Relaxed structures from a DFT study of W on Ge's site in Ge (Fd-3m)

They can include metastable forms and reference structures, such as a clean host or a free molecule. Learned potentials proposed many of the starting structures, and made any amorphous part.

A periodic cell (Ge127W, charge -2), relaxed in r2SCAN:
128
Lattice="11.353 -11.353 0 11.353 0 11.353 0 -11.353 11.353" pbc="T T T"
Ge 10.674 -9.254 2.097
Ge 7.8 -6.382 2.115
Ge 4.969 -3.551 2.115
Ge 2.093 -0.674 2.089
Ge 12.079 -13.471 3.537
Ge 9.231 -10.627 3.539
Ge 6.392 -7.803 3.547
Ge 3.548 -4.959 3.548
Ge 10.641 -12.066 4.956
Ge 7.807 -9.237 4.963
Ge 13.484 -9.222 4.955
Ge 4.966 -6.386 4.961
Ge 10.655 -6.386 4.964
Ge 2.115 -3.545 4.962
Ge 7.806 -3.547 4.961
Ge 4.966 -0.696 4.962
Ge 12.068 -16.315 6.38
Ge 9.229 -13.475 6.381
Ge 14.901 -13.482 6.374
Ge 6.389 -10.638 6.379
Ge 12.062 -10.643 6.372
Ge 3.551 -7.799 6.391
Ge 9.223 -7.803 6.376
Ge 6.384 -4.965 6.382
Ge 10.638 -14.906 7.802
Ge 7.801 -12.067 7.803
Ge 13.481 -12.063 7.798
Ge 4.973 -9.236 7.797
Ge 10.644 -9.226 7.798
Ge 16.324 -9.22 7.802
Ge 2.115 -6.38 7.798
Ge 7.808 -6.386 7.802
Ge 13.486 -6.381 7.802
Ge 10.655 -3.554 7.798
Ge 4.964 -3.545 7.802
Ge 7.8 -0.697 7.797
Ge 12.085 -19.161 9.225
Ge 9.23 -16.33 9.229
Ge 14.904 -16.327 9.218
Ge 6.375 -13.475 9.229
Ge 12.065 -13.487 9.22
Ge 17.745 -13.483 9.217
Ge 3.546 -10.622 9.222
Ge 9.218 -10.64 9.221
Ge 14.905 -10.646 9.219
Ge 6.378 -7.799 9.217
Ge 12.058 -7.799 9.22
Ge 9.22 -4.958 9.219
Ge 10.645 -17.754 10.64
Ge 7.801 -14.905 10.635
Ge 13.483 -14.91 10.643
Ge 4.953 -12.061 10.641
Ge 10.64 -12.067 10.639
Ge 16.328 -12.064 10.643
Ge 7.796 -9.222 10.643
Ge 13.485 -9.221 10.638
Ge 19.173 -9.225 10.641
Ge 10.642 -6.377 10.644
Ge 16.322 -6.384 10.634
Ge 13.481 -3.533 10.642
Ge 2.105 -9.253 10.668
Ge 4.969 -6.383 10.655
Ge 7.805 -3.546 10.654
Ge 10.673 -0.685 10.667
Ge 14.895 -19.162 12.041
Ge 20.583 -13.474 12.043
W 12.058 -21.993 12.055
Ge 9.225 -19.159 12.081
Ge 6.383 -16.32 12.064
Ge 12.062 -16.33 12.059
Ge 17.74 -16.317 12.055
Ge 3.544 -13.477 12.08
Ge 9.218 -13.486 12.062
Ge 14.904 -13.486 12.058
Ge 6.375 -10.643 12.06
Ge 12.062 -10.643 12.06
Ge 17.749 -10.642 12.06
Ge 9.219 -7.801 12.059
Ge 14.904 -7.801 12.063
Ge 12.062 -4.955 12.061
Ge 13.483 -17.751 13.48
Ge 10.645 -14.907 13.48
Ge 16.324 -14.904 13.485
Ge 7.799 -12.062 13.482
Ge 13.486 -12.066 13.483
Ge 19.17 -12.063 13.48
Ge 4.954 -9.224 13.48
Ge 10.641 -9.221 13.483
Ge 16.326 -9.226 13.482
Ge 7.801 -6.382 13.485
Ge 13.48 -6.38 13.482
Ge 10.643 -3.534 13.48
Ge 14.891 -22.014 14.89
Ge 12.046 -19.163 14.893
Ge 17.73 -19.164 14.89
Ge 9.222 -16.326 14.899
Ge 14.895 -16.327 14.891
Ge 20.582 -16.311 14.891
Ge 6.377 -13.483 14.9
Ge 12.061 -13.485 14.903
Ge 17.747 -13.476 14.891
Ge 9.221 -10.644 14.903
Ge 14.904 -10.642 14.904
Ge 12.063 -7.801 14.905
Ge 16.318 -17.742 16.318
Ge 13.491 -14.903 16.321
Ge 19.16 -14.9 16.318
Ge 10.644 -12.063 16.326
Ge 16.325 -12.069 16.32
Ge 7.802 -9.217 16.32
Ge 13.483 -9.223 16.326
Ge 10.637 -6.381 16.322
Ge 17.735 -22.001 17.732
Ge 14.893 -19.163 17.733
Ge 20.586 -19.167 17.744
Ge 12.058 -16.321 17.731
Ge 17.738 -16.32 17.737
Ge 9.219 -13.485 17.742
Ge 14.893 -13.471 17.744
Ge 12.061 -10.642 17.746
Ge 19.16 -17.743 19.156
Ge 16.317 -14.899 19.156
Ge 13.481 -12.06 19.169
Ge 10.645 -9.226 19.172
Ge 20.579 -22.019 20.577
Ge 17.748 -19.166 20.582
Ge 14.893 -16.31 20.582
Ge 12.042 -13.48 20.573

A periodic cell (Ge127W, charge -1, atomic moments summing to 0.9 μB), relaxed in r2SCAN:
128
Lattice="11.353 -11.353 0 11.353 0 11.353 0 -11.353 11.353" pbc="T T T"
Ge 10.647 -9.256 2.131
Ge 7.801 -6.376 2.124
Ge 4.971 -3.557 2.125
Ge 2.125 -0.678 2.129
Ge 12.077 -13.485 3.542
Ge 6.391 -7.805 3.544
Ge 3.55 -4.972 3.547
Ge 9.218 -10.652 3.552
Ge 10.646 -12.074 4.96
Ge 7.805 -9.231 4.964
Ge 13.48 -9.213 4.96
Ge 4.968 -6.392 4.966
Ge 10.647 -6.379 4.964
Ge 2.124 -3.555 4.964
Ge 7.806 -3.542 4.965
Ge 4.969 -0.703 4.965
Ge 12.065 -16.322 6.38
Ge 9.229 -13.483 6.383
Ge 14.898 -13.481 6.376
Ge 6.387 -10.646 6.38
Ge 12.063 -10.643 6.372
Ge 3.546 -7.806 6.388
Ge 9.227 -7.806 6.376
Ge 6.386 -4.966 6.38
Ge 10.641 -14.91 7.803
Ge 7.804 -12.069 7.803
Ge 13.479 -12.061 7.799
Ge 4.973 -9.23 7.799
Ge 10.647 -9.226 7.799
Ge 16.322 -9.217 7.802
Ge 2.124 -6.38 7.8
Ge 7.807 -6.39 7.797
Ge 13.485 -6.378 7.802
Ge 10.648 -3.556 7.799
Ge 4.967 -3.544 7.798
Ge 7.8 -0.704 7.797
Ge 12.08 -19.155 9.224
Ge 9.227 -16.33 9.226
Ge 14.904 -16.319 9.217
Ge 6.382 -13.479 9.229
Ge 12.062 -13.485 9.218
Ge 17.744 -13.484 9.22
Ge 3.557 -10.649 9.212
Ge 9.221 -10.641 9.217
Ge 14.905 -10.645 9.217
Ge 6.382 -7.801 9.219
Ge 12.063 -7.801 9.217
Ge 9.221 -4.968 9.217
Ge 10.642 -17.75 10.643
Ge 7.805 -14.906 10.638
Ge 13.48 -14.906 10.64
Ge 4.958 -12.07 10.647
Ge 10.642 -12.064 10.637
Ge 16.327 -12.062 10.64
Ge 2.13 -9.256 10.638
Ge 7.799 -9.226 10.64
Ge 13.485 -9.224 10.637
Ge 19.169 -9.216 10.647
Ge 4.969 -6.38 10.646
Ge 10.646 -6.382 10.641
Ge 16.32 -6.382 10.637
Ge 7.805 -3.554 10.647
Ge 13.484 -3.538 10.643
Ge 10.645 -0.677 10.638
Ge 14.896 -19.156 12.04
Ge 20.582 -13.481 12.04
W 12.064 -21.995 12.061
Ge 9.226 -19.154 12.085
Ge 6.384 -16.319 12.062
Ge 12.06 -16.326 12.059
Ge 17.739 -16.319 12.056
Ge 3.547 -13.485 12.084
Ge 9.22 -13.482 12.059
Ge 14.903 -13.484 12.054
Ge 6.376 -10.642 12.06
Ge 12.062 -10.643 12.057
Ge 17.749 -10.643 12.059
Ge 9.222 -7.803 12.054
Ge 14.904 -7.804 12.059
Ge 12.064 -4.96 12.059
Ge 13.483 -17.745 13.478
Ge 10.645 -14.901 13.477
Ge 16.321 -14.903 13.479
Ge 7.802 -12.061 13.478
Ge 13.484 -12.066 13.477
Ge 19.166 -12.071 13.475
Ge 4.959 -9.216 13.475
Ge 10.642 -9.224 13.477
Ge 16.326 -9.226 13.477
Ge 7.806 -6.384 13.479
Ge 13.481 -6.387 13.477
Ge 10.643 -3.542 13.477
Ge 14.906 -21.988 14.905
Ge 12.047 -19.153 14.894
Ge 17.736 -19.158 14.891
Ge 9.222 -16.314 14.899
Ge 14.897 -16.324 14.891
Ge 20.581 -16.315 14.892
Ge 6.381 -13.481 14.897
Ge 12.061 -13.481 14.899
Ge 17.744 -13.482 14.892
Ge 9.222 -10.643 14.898
Ge 14.903 -10.644 14.896
Ge 12.065 -7.808 14.899
Ge 16.321 -17.738 16.315
Ge 13.486 -14.902 16.315
Ge 19.16 -14.902 16.317
Ge 10.646 -12.059 16.321
Ge 16.322 -12.068 16.314
Ge 7.805 -9.219 16.316
Ge 13.483 -9.23 16.321
Ge 10.642 -6.386 16.315
Ge 17.736 -21.992 17.733
Ge 14.897 -19.155 17.734
Ge 20.584 -19.161 17.737
Ge 12.061 -16.317 17.732
Ge 17.739 -16.32 17.737
Ge 9.226 -13.48 17.74
Ge 14.896 -13.477 17.737
Ge 12.062 -10.643 17.747
Ge 19.16 -17.743 19.154
Ge 16.32 -14.897 19.155
Ge 13.478 -12.07 19.165
Ge 10.647 -9.218 19.165
Ge 20.567 -21.993 20.565
Ge 17.744 -19.159 20.581
Ge 14.898 -16.308 20.579
Ge 12.045 -13.486 20.577

A periodic cell (Ge53W, charge -2), relaxed in r2SCAN:
54
Lattice="8.5147 -8.5147 0 8.5147 0 8.5147 0 -8.5147 8.5147" pbc="T T T"
Ge 7.843 -6.687 1.776
Ge 1.803 -0.664 1.778
Ge 5.054 -3.442 2.226
Ge 9.331 -10.617 3.553
Ge 6.404 -7.677 3.552
Ge 3.61 -4.893 3.598
Ge 10.604 -6.412 4.842
Ge 7.823 -9.192 4.923
Ge 5.039 -6.281 5.046
Ge 2.222 -3.464 5.045
Ge 7.988 -3.452 5.082
Ge 5.043 -0.508 5.083
Ge 9.256 -13.451 6.337
Ge 6.386 -10.625 6.319
Ge 3.557 -7.762 6.33
Ge 9.234 -7.781 6.374
Ge 12.182 -10.581 6.462
Ge 6.432 -4.83 6.462
Ge 6.974 -1.518 6.981
Ge 7.8 -12.05 7.784
Ge 4.956 -9.219 7.783
Ge 10.653 -9.2 7.814
Ge 1.759 -6.743 7.767
Ge 7.81 -6.364 7.812
Ge 13.433 -6.238 7.847
Ge 10.768 -3.59 7.841
Ge 5.059 -3.437 8.026
Ge 11.933 -13.598 8.999
Ge 9.231 -10.646 9.225
Ge 6.366 -7.788 9.221
Ge 12.07 -7.763 9.241
Ge 9.249 -4.953 9.242
Ge 6.394 -13.42 9.287
Ge 3.581 -10.625 9.284
Ge 15.39 -10.147 9.561
Ge 10.604 -12.2 10.572
Ge 7.8 -9.215 10.648
Ge 4.818 -6.411 10.573
Ge 13.468 -9.151 10.741
Ge 10.677 -6.342 10.712
Ge 7.863 -3.554 10.738
Ge 11.912 -16.433 11.921
Ge 9.097 -13.617 11.923
Ge 14.815 -13.508 11.963
Ge 12.023 -10.719 11.96
Ge 9.221 -7.794 12.078
Ge 6.451 -10.558 12.218
Ge 13.464 -12.068 13.431
Ge 10.72 -9.236 13.415
Ge 7.788 -6.292 13.42
Ge 12.023 -13.51 14.816
Ge 15.168 -16.036 15.214
Ge 9.488 -10.363 15.215
W 8.506 -8.506 16.963

A periodic cell (Ge53W, net moment 2 μB), relaxed in HSE06:
54
Lattice="8.5147 -8.5147 0 8.5147 0 8.5147 0 -8.5147 8.5147" pbc="T T T"
Ge 4.967 -3.546 2.119
Ge 7.761 -6.332 2.169
Ge 2.18 -0.758 2.171
Ge 3.547 -4.966 3.548
Ge 9.214 -10.66 3.562
Ge 6.368 -7.809 3.561
Ge 7.806 -9.22 4.961
Ge 4.954 -6.389 4.971
Ge 10.644 -6.387 4.966
Ge 2.125 -3.561 4.973
Ge 7.813 -3.534 4.971
Ge 4.98 -0.703 4.971
Ge 9.219 -13.485 6.388
Ge 6.386 -10.64 6.378
Ge 12.059 -10.637 6.38
Ge 3.541 -7.803 6.388
Ge 9.224 -7.804 6.39
Ge 6.392 -4.97 6.379
Ge 7.81 -12.052 7.789
Ge 4.974 -9.216 7.788
Ge 10.643 -9.223 7.8
Ge 2.098 -6.412 7.803
Ge 7.805 -6.385 7.8
Ge 13.475 -6.391 7.792
Ge 10.641 -3.558 7.792
Ge 4.966 -3.549 7.774
Ge 7.829 -0.69 7.791
Ge 6.377 -13.47 9.197
Ge 12.06 -13.482 9.183
Ge 3.559 -10.652 9.196
Ge 9.226 -10.643 9.229
Ge 14.901 -10.644 9.184
Ge 6.384 -7.803 9.228
Ge 12.064 -7.806 9.229
Ge 9.223 -4.965 9.229
W 9.217 -16.33 9.331
Ge 10.657 -12.067 10.621
Ge 7.807 -9.221 10.637
Ge 13.493 -9.232 10.621
Ge 4.959 -6.373 10.62
Ge 10.642 -6.387 10.637
Ge 7.795 -3.539 10.622
Ge 12.068 -10.642 12.049
Ge 12.082 -16.307 12.075
Ge 9.242 -13.463 12.076
Ge 14.899 -13.478 12.05
Ge 6.388 -10.642 12.064
Ge 9.225 -7.804 12.069
Ge 13.483 -12.06 13.464
Ge 10.653 -9.226 13.468
Ge 7.801 -6.378 13.468
Ge 14.906 -16.313 14.9
Ge 12.067 -13.48 14.894
Ge 9.238 -10.64 14.9

A periodic cell (Ge53W, charge -1, net moment 1 μB), relaxed in HSE06:
54
Lattice="8.5147 -8.5147 0 8.5147 0 8.5147 0 -8.5147 8.5147" pbc="T T T"
Ge 4.959 -3.538 2.097
Ge 7.819 -6.412 2.157
Ge 2.101 -0.663 2.166
Ge 9.232 -10.642 3.567
Ge 6.378 -7.81 3.564
Ge 3.551 -4.952 3.552
Ge 7.798 -9.229 4.972
Ge 4.962 -6.386 4.961
Ge 10.636 -6.364 4.975
Ge 2.112 -3.561 4.976
Ge 7.812 -3.521 4.974
Ge 4.959 -0.691 4.96
Ge 9.237 -13.483 6.413
Ge 6.378 -10.639 6.402
Ge 12.049 -10.632 6.381
Ge 3.558 -7.8 6.381
Ge 9.217 -7.798 6.394
Ge 6.388 -4.962 6.381
Ge 7.795 -12.065 7.805
Ge 4.953 -9.223 7.809
Ge 10.635 -9.217 7.81
Ge 2.143 -6.415 7.806
Ge 7.799 -6.378 7.81
Ge 13.478 -6.37 7.809
Ge 4.96 -3.54 7.777
Ge 10.637 -3.53 7.807
Ge 7.773 -0.663 7.803
W 9.217 -16.317 9.234
Ge 12.057 -13.461 9.187
Ge 9.213 -10.642 9.237
Ge 14.892 -10.648 9.188
Ge 6.37 -7.795 9.237
Ge 12.065 -7.8 9.238
Ge 9.221 -4.954 9.237
Ge 6.398 -13.493 9.251
Ge 3.516 -10.615 9.252
Ge 10.642 -12.066 10.637
Ge 7.796 -9.214 10.648
Ge 13.49 -9.234 10.632
Ge 4.947 -6.358 10.631
Ge 10.639 -6.381 10.648
Ge 7.797 -3.525 10.636
Ge 12.058 -16.291 12.079
Ge 9.207 -13.469 12.077
Ge 14.898 -13.469 12.059
Ge 6.37 -10.642 12.067
Ge 12.056 -10.637 12.061
Ge 9.217 -7.797 12.082
Ge 13.476 -12.054 13.478
Ge 10.639 -9.227 13.487
Ge 7.799 -6.363 13.487
Ge 14.876 -16.302 14.894
Ge 12.056 -13.466 14.917
Ge 9.202 -10.625 14.926

A periodic cell (Ge53W, charge -2), relaxed in HSE06:
54
Lattice="8.5147 -8.5147 0 8.5147 0 8.5147 0 -8.5147 8.5147" pbc="T T T"
Ge 7.86 -6.446 2.119
Ge 4.96 -3.538 2.068
Ge 2.044 -0.635 2.109
Ge 9.239 -10.619 3.562
Ge 6.394 -7.775 3.564
Ge 3.558 -4.94 3.55
Ge 7.79 -9.223 4.973
Ge 4.956 -6.389 4.962
Ge 10.643 -6.371 4.973
Ge 2.108 -3.545 4.964
Ge 7.816 -3.532 4.963
Ge 4.962 -0.683 4.956
Ge 9.242 -13.47 6.396
Ge 6.378 -10.636 6.407
Ge 12.056 -10.631 6.379
Ge 3.547 -7.771 6.394
Ge 9.217 -7.797 6.397
Ge 6.383 -4.959 6.382
Ge 7.794 -12.072 7.804
Ge 4.942 -9.221 7.803
Ge 10.638 -9.219 7.815
Ge 2.133 -6.373 7.817
Ge 7.796 -6.377 7.816
Ge 13.491 -6.376 7.802
Ge 4.962 -3.536 7.787
Ge 10.64 -3.525 7.805
Ge 7.801 -0.696 7.829
W 9.219 -16.298 9.175
Ge 12.07 -13.459 9.201
Ge 9.216 -10.651 9.24
Ge 14.887 -10.646 9.203
Ge 6.362 -7.798 9.241
Ge 12.072 -7.797 9.24
Ge 9.219 -4.946 9.242
Ge 6.411 -13.51 9.262
Ge 3.503 -10.601 9.263
Ge 10.642 -12.074 10.651
Ge 7.795 -9.219 10.65
Ge 13.498 -9.221 10.651
Ge 4.937 -6.373 10.651
Ge 10.641 -6.377 10.651
Ge 7.795 -3.521 10.652
Ge 12.031 -16.333 12.069
Ge 9.198 -13.492 12.075
Ge 14.898 -13.478 12.065
Ge 6.362 -10.652 12.065
Ge 12.055 -10.632 12.066
Ge 9.218 -7.798 12.085
Ge 13.476 -12.055 13.481
Ge 10.645 -9.222 13.497
Ge 7.791 -6.373 13.497
Ge 14.89 -16.339 14.911
Ge 12.057 -13.472 14.921
Ge 9.195 -10.636 14.916

A periodic cell (Ge53W, charge +2), relaxed in HSE06:
54
Lattice="8.5147 -8.5147 0 8.5147 0 8.5147 0 -8.5147 8.5147" pbc="T T T"
W 8.858 -8.214 1.224
Ge 7.802 -6.18 2.14
Ge 2.42 -0.679 2.098
Ge 4.971 -3.561 2.187
Ge 9.204 -10.571 3.453
Ge 6.366 -7.796 3.537
Ge 3.506 -4.976 3.546
Ge 7.816 -9.186 4.937
Ge 4.892 -6.367 5.011
Ge 10.645 -6.392 4.979
Ge 2.116 -3.561 4.976
Ge 7.779 -3.541 4.99
Ge 4.99 -0.738 4.992
Ge 6.408 -10.636 6.339
Ge 12.031 -10.628 6.382
Ge 9.226 -7.801 6.394
Ge 6.382 -4.985 6.39
Ge 9.183 -13.557 6.462
Ge 3.462 -7.845 6.469
Ge 7.884 -0.642 7.697
Ge 7.814 -12.035 7.796
Ge 5.014 -9.214 7.78
Ge 10.628 -9.225 7.803
Ge 7.8 -6.395 7.796
Ge 13.454 -6.403 7.807
Ge 4.908 -3.589 7.754
Ge 10.638 -3.579 7.8
Ge 1.797 -6.722 8.072
Ge 3.644 -10.723 9.14
Ge 11.973 -13.57 9.204
Ge 6.325 -13.423 9.157
Ge 9.222 -10.638 9.239
Ge 14.887 -10.646 9.207
Ge 6.401 -7.808 9.237
Ge 12.042 -7.81 9.23
Ge 9.223 -4.985 9.219
Ge 10.661 -12.053 10.617
Ge 7.813 -9.221 10.643
Ge 13.476 -9.222 10.621
Ge 4.999 -6.352 10.611
Ge 10.623 -6.401 10.638
Ge 7.808 -3.547 10.598
Ge 12.168 -16.247 12.127
Ge 14.911 -13.451 12.055
Ge 9.283 -13.411 12.12
Ge 6.405 -10.633 12.069
Ge 12.076 -10.65 12.055
Ge 9.218 -7.811 12.076
Ge 13.484 -12.062 13.472
Ge 10.651 -9.231 13.459
Ge 7.803 -6.377 13.461
Ge 14.876 -16.279 14.876
Ge 12.072 -13.483 14.894
Ge 9.269 -10.677 14.872

A periodic cell (Ge53W, charge -4), relaxed in HSE06:
54
Lattice="8.5147 -8.5147 0 8.5147 0 8.5147 0 -8.5147 8.5147" pbc="T T T"
Ge 2.126 -0.367 1.766
Ge 4.866 -3.651 2.267
Ge 9.396 -10.495 3.438
Ge 6.534 -7.63 3.437
Ge 3.468 -5.05 3.766
Ge 7.857 -9.171 4.834
Ge 10.644 -6.385 4.949
Ge 4.851 -6.619 5.133
Ge 1.901 -3.665 5.132
Ge 7.7 -3.631 5.067
Ge 4.883 -0.817 5.07
Ge 6.437 -10.585 6.32
Ge 9.219 -7.81 6.402
Ge 12.011 -10.797 6.501
Ge 6.234 -5.019 6.496
Ge 8.909 -13.843 6.777
Ge 3.177 -8.123 6.789
Ge 2.946 -5.572 7.06
Ge 7.684 -12.018 7.849
Ge 10.642 -9.239 7.827
Ge 7.787 -6.391 7.828
Ge 13.502 -6.377 7.796
Ge 10.649 -3.532 7.798
Ge 5.003 -9.349 7.858
Ge 4.862 -3.657 8.086
W 1.472 -7.038 8.483
Ge 15.047 -10.495 9.041
Ge 6.349 -13.474 9.323
Ge 3.546 -10.686 9.331
Ge 9.205 -10.663 9.267
Ge 6.363 -7.827 9.27
Ge 12.079 -7.802 9.252
Ge 9.223 -4.954 9.253
Ge 11.589 -13.958 9.643
Ge 8.151 -14.89 10.28
Ge 13.633 -9.171 10.599
Ge 7.856 -3.398 10.598
Ge 7.756 -9.275 10.692
Ge 10.643 -6.387 10.681
Ge 10.606 -12.033 10.776
Ge 4.992 -6.431 10.783
Ge 14.947 -13.387 12.01
Ge 12.157 -10.592 12.012
Ge 12.047 -16.432 12.115
Ge 9.119 -13.491 12.11
Ge 6.327 -10.702 12.142
Ge 9.197 -7.833 12.088
Ge 10.635 -9.314 13.437
Ge 7.714 -6.392 13.433
Ge 13.497 -12.045 13.47
Ge 14.885 -16.379 14.892
Ge 12.066 -13.477 14.901
Ge 9.163 -10.661 14.895
Ge 8.191 -8.838 16.274

A periodic cell (Ge53W, charge -3, net moment 1 μB), relaxed in HSE06:
54
Lattice="8.5147 -8.5147 0 8.5147 0 8.5147 0 -8.5147 8.5147" pbc="T T T"
Ge 8.143 -6.392 1.79
Ge 2.115 -0.378 1.789
Ge 4.872 -3.646 2.265
Ge 9.366 -10.487 3.439
Ge 6.542 -7.661 3.438
Ge 3.466 -5.054 3.749
Ge 7.845 -9.183 4.863
Ge 10.635 -6.395 4.954
Ge 4.889 -6.596 5.099
Ge 1.928 -3.625 5.095
Ge 7.696 -3.63 5.075
Ge 4.884 -0.818 5.077
Ge 6.423 -10.601 6.33
Ge 9.214 -7.814 6.407
Ge 12.007 -10.788 6.513
Ge 6.242 -5.024 6.509
Ge 8.95 -13.717 6.692
Ge 3.298 -8.086 6.699
Ge 2.933 -5.589 7.008
Ge 10.637 -9.231 7.836
Ge 7.794 -6.396 7.836
Ge 13.49 -6.384 7.803
Ge 10.645 -3.546 7.804
Ge 7.675 -12.006 7.872
Ge 5.014 -9.358 7.875
Ge 4.852 -3.667 8.085
W 1.453 -7.06 8.476
Ge 15.032 -10.508 9.049
Ge 6.346 -13.493 9.323
Ge 3.531 -10.691 9.327
Ge 9.199 -10.645 9.276
Ge 6.374 -7.829 9.276
Ge 12.08 -7.812 9.262
Ge 9.214 -4.954 9.263
Ge 11.619 -13.916 9.604
Ge 13.624 -9.184 10.607
Ge 7.844 -3.406 10.604
Ge 7.763 -9.261 10.719
Ge 10.639 -6.392 10.674
Ge 10.585 -12.036 10.768
Ge 4.982 -6.445 10.771
Ge 14.936 -13.394 12.008
Ge 12.148 -10.605 12.011
Ge 12.041 -16.432 12.117
Ge 9.118 -13.498 12.115
Ge 6.327 -10.701 12.148
Ge 9.211 -7.817 12.108
Ge 10.636 -9.315 13.449
Ge 7.715 -6.387 13.448
Ge 13.489 -12.053 13.47
Ge 14.885 -16.372 14.906
Ge 12.061 -13.486 14.898
Ge 9.172 -10.664 14.909
Ge 8.161 -8.871 16.294

A periodic cell (Ge53W, charge +2, net moment 2 μB), relaxed in HSE06:
54
Lattice="8.5147 -8.5147 0 8.5147 0 8.5147 0 -8.5147 8.5147" pbc="T T T"
Ge 4.97 -3.545 2.127
Ge 7.759 -6.329 2.167
Ge 2.184 -0.757 2.169
Ge 3.551 -4.962 3.543
Ge 9.223 -10.655 3.551
Ge 6.372 -7.801 3.551
Ge 7.803 -9.221 4.973
Ge 4.955 -6.392 4.991
Ge 10.649 -6.385 4.974
Ge 2.12 -3.555 4.992
Ge 7.818 -3.539 4.987
Ge 4.98 -0.698 4.987
Ge 9.222 -13.489 6.375
Ge 6.384 -10.643 6.361
Ge 12.06 -10.635 6.366
Ge 3.538 -7.802 6.376
Ge 9.226 -7.803 6.366
Ge 6.392 -4.97 6.366
Ge 7.798 -12.061 7.797
Ge 4.964 -9.229 7.798
Ge 10.642 -9.22 7.823
Ge 2.106 -6.402 7.802
Ge 7.808 -6.388 7.823
Ge 13.485 -6.378 7.8
Ge 4.965 -3.549 7.8
Ge 10.654 -3.548 7.8
Ge 7.817 -0.703 7.787
Ge 6.373 -13.465 9.209
Ge 12.057 -13.486 9.167
Ge 3.563 -10.657 9.209
Ge 9.218 -10.651 9.2
Ge 14.902 -10.643 9.17
Ge 6.377 -7.812 9.2
Ge 12.072 -7.796 9.202
Ge 9.232 -4.958 9.201
W 9.214 -16.331 9.323
Ge 10.65 -12.072 10.64
Ge 13.496 -9.225 10.643
Ge 4.955 -6.381 10.64
Ge 7.802 -3.535 10.643
Ge 7.801 -9.228 10.658
Ge 10.648 -6.38 10.661
Ge 14.903 -13.482 12.027
Ge 12.063 -10.64 12.027
Ge 9.225 -7.805 12.044
Ge 12.08 -16.315 12.069
Ge 9.234 -13.467 12.068
Ge 6.386 -10.644 12.062
Ge 13.482 -12.062 13.471
Ge 10.652 -9.228 13.48
Ge 7.799 -6.379 13.48
Ge 14.909 -16.315 14.893
Ge 12.067 -13.479 14.881
Ge 9.233 -10.637 14.891

A periodic cell (Ge53W, charge -2, net moment 2 μB), relaxed in HSE06:
54
Lattice="8.5147 -8.5147 0 8.5147 0 8.5147 0 -8.5147 8.5147" pbc="T T T"
Ge 4.969 -3.544 2.043
Ge 7.947 -6.542 2.109
Ge 1.982 -0.559 2.112
Ge 9.247 -10.617 3.543
Ge 6.41 -7.79 3.543
Ge 3.572 -4.942 3.538
Ge 4.977 -6.387 4.935
Ge 2.124 -3.547 4.941
Ge 4.962 -0.703 4.944
Ge 7.788 -9.244 4.961
Ge 10.658 -6.368 4.969
Ge 7.816 -3.544 4.95
Ge 9.254 -13.457 6.389
Ge 6.382 -10.65 6.414
Ge 12.062 -10.648 6.378
Ge 3.588 -7.781 6.377
Ge 9.221 -7.807 6.378
Ge 6.384 -4.965 6.378
Ge 7.792 -12.09 7.815
Ge 4.944 -9.24 7.813
Ge 10.642 -9.227 7.803
Ge 7.804 -6.386 7.803
Ge 13.503 -6.371 7.813
Ge 2.226 -6.315 7.768
Ge 4.963 -3.553 7.794
Ge 10.656 -3.521 7.813
Ge 7.729 -0.757 7.812
W 9.241 -16.305 9.022
Ge 12.09 -13.453 9.216
Ge 9.22 -10.655 9.233
Ge 14.868 -10.676 9.21
Ge 6.375 -7.807 9.232
Ge 12.073 -7.804 9.23
Ge 9.227 -4.955 9.23
Ge 6.452 -13.553 9.295
Ge 3.477 -10.575 9.294
Ge 10.641 -12.08 10.649
Ge 7.8 -9.228 10.649
Ge 13.499 -9.227 10.643
Ge 4.952 -6.384 10.647
Ge 10.649 -6.381 10.646
Ge 7.807 -3.527 10.644
Ge 12.036 -16.331 12.063
Ge 9.203 -13.512 12.061
Ge 14.909 -13.484 12.067
Ge 6.364 -10.666 12.057
Ge 12.056 -10.637 12.068
Ge 9.226 -7.804 12.08
Ge 13.481 -12.063 13.48
Ge 10.644 -9.223 13.505
Ge 7.807 -6.384 13.504
Ge 14.875 -16.338 14.904
Ge 12.066 -13.474 14.929
Ge 9.199 -10.653 14.917

A periodic cell (Ge53W, charge -1, net moment 3 μB), relaxed in HSE06:
54
Lattice="8.5147 -8.5147 0 8.5147 0 8.5147 0 -8.5147 8.5147" pbc="T T T"
Ge 7.811 -6.403 2.118
Ge 4.967 -3.548 2.118
Ge 2.11 -0.7 2.115
Ge 9.235 -10.645 3.543
Ge 6.382 -7.792 3.545
Ge 3.55 -4.965 3.556
Ge 7.803 -9.225 4.94
Ge 10.645 -6.387 4.948
Ge 4.964 -6.39 4.96
Ge 2.123 -3.552 4.96
Ge 7.813 -3.544 4.965
Ge 4.97 -0.704 4.964
Ge 9.248 -13.472 6.391
Ge 6.393 -10.637 6.38
Ge 12.063 -10.648 6.381
Ge 3.56 -7.779 6.389
Ge 9.222 -7.807 6.377
Ge 6.381 -4.965 6.381
Ge 7.808 -12.062 7.793
Ge 4.968 -9.221 7.792
Ge 10.644 -9.224 7.795
Ge 7.804 -6.386 7.795
Ge 13.479 -6.386 7.793
Ge 2.18 -6.34 7.815
Ge 4.966 -3.549 7.79
Ge 10.643 -3.548 7.795
Ge 7.77 -0.74 7.84
W 9.231 -16.308 9.182
Ge 6.389 -13.484 9.218
Ge 12.094 -13.452 9.21
Ge 14.871 -10.67 9.209
Ge 3.545 -10.639 9.219
Ge 9.227 -10.645 9.23
Ge 6.385 -7.804 9.23
Ge 12.065 -7.805 9.23
Ge 9.221 -4.964 9.229
Ge 10.652 -12.068 10.637
Ge 7.808 -9.222 10.645
Ge 13.491 -9.229 10.635
Ge 4.962 -6.38 10.637
Ge 10.64 -6.386 10.644
Ge 7.798 -3.538 10.635
Ge 12.063 -16.33 12.057
Ge 9.218 -13.483 12.057
Ge 14.907 -13.484 12.065
Ge 6.385 -10.646 12.07
Ge 12.061 -10.636 12.066
Ge 9.225 -7.804 12.082
Ge 13.483 -12.062 13.474
Ge 10.648 -9.223 13.498
Ge 7.804 -6.383 13.498
Ge 14.895 -16.337 14.911
Ge 12.058 -13.485 14.895
Ge 9.21 -10.645 14.912
